Relaxed structures: Al2AsPO8

One point defect at a time was put into Al2AsPO8: O vacancy (site 4 of 4); Al vacancy; O interstitial. The perfect cell has 24 atoms. Its lattice was held, and the atoms relaxed.

A neutral O vacancy (site 4 of 4) in Al2AsPO8 (I-4), 24-atom cell, relaxed in PBEsol (VASP):
23
Lattice="-5.0795 -5.0795 0 5.0795 -5.0795 0 0 -5.0795 7.4924" pbc="T T T"
O -0.287 -8.842 0.953
O 0.735 -6.262 1.019
O -0.486 -3.693 1.011
O 0.485 -1.378 1.012
As 0.03 -7.506 1.922
P -0.018 -2.526 1.886
O -1.399 -6.953 2.631
O 3.857 -7.112 2.724
O -3.995 -8.068 2.841
O 1.093 -7.923 3.185
Al -2.577 -7.611 3.77
Al 2.649 -7.599 3.857
O -1.948 -9.027 4.569
O 3.103 -8.957 4.836
O -2.978 -6.221 4.775
As -2.464 -10.499 5.334
P 2.527 -10.131 5.673
O -3.878 -9.978 6.175
O 1.309 -9.581 6.425
O -1.307 -10.786 6.584
O 3.597 -10.619 6.649
Al 0.038 -5.148 7.429
Al 0.01 -10.105 7.477

A neutral Al vacancy in Al2AsPO8 (I-4), 24-atom cell, spin-polarized, relaxed in PBEsol (VASP):
23
Lattice="-5.0795 -5.0795 0 5.0795 -5.0795 0 0 -5.0795 7.4924" pbc="T T T"
Al 0.003 -5.066 0.022
O -0.091 -9.271 0.596
O 0.653 -6.468 0.871
O -0.293 -3.655 1.026
O -4.356 -6.375 1.458
As 0.066 -7.866 1.635
P -0.016 -2.531 2.036
O -1.465 -7.468 2.262
O 3.762 -7.193 2.724
O 1.113 -8.261 2.906
O -4.068 -8.14 3.071
Al -2.485 -7.652 3.672
Al 2.437 -7.559 3.819
O -2.708 -6.184 4.613
O -1.815 -8.925 4.67
O 1.837 -6.199 4.76
O 3.011 -8.843 4.864
P 2.536 -10.094 5.605
As -2.643 -10.003 5.721
O 1.206 -9.766 6.295
O -3.795 -8.944 6.424
O 3.615 -10.629 6.575
O -1.503 -10.672 6.788

A neutral O interstitial in Al2AsPO8 (I-4), 24-atom cell, relaxed in PBEsol (VASP):
25
Lattice="-5.0795 -5.0795 0 5.0795 -5.0795 0 0 -5.0795 7.4924" pbc="T T T"
Al 0.457 -5.402 0.173
O -0.318 -1.918 0.471
O 0.698 -6.917 1.017
O -0.427 -9.432 1.247
O -0.042 -4.215 1.359
P -0.366 -2.766 1.748
As -0.203 -7.944 2.016
O 3.317 -7.799 2.379
O -1.729 -7.332 2.411
O -4.452 -7.296 2.773
O 0.687 -8.146 3.439
Al -2.962 -7.13 3.642
Al 2.294 -7.502 3.763
O 2.181 -5.787 4.153
O 2.245 -10.657 4.428
O -3.018 -8.244 4.994
O 2.782 -8.349 5.202
As -2.63 -9.814 5.45
P 2.771 -9.827 5.607
O -0.905 -9.677 5.757
O -0.863 -5.167 5.922
O -0.652 -11 6.385
O -3.374 -10.243 6.905
O 1.939 -9.991 6.884
Al 0.03 -5.386 7.405
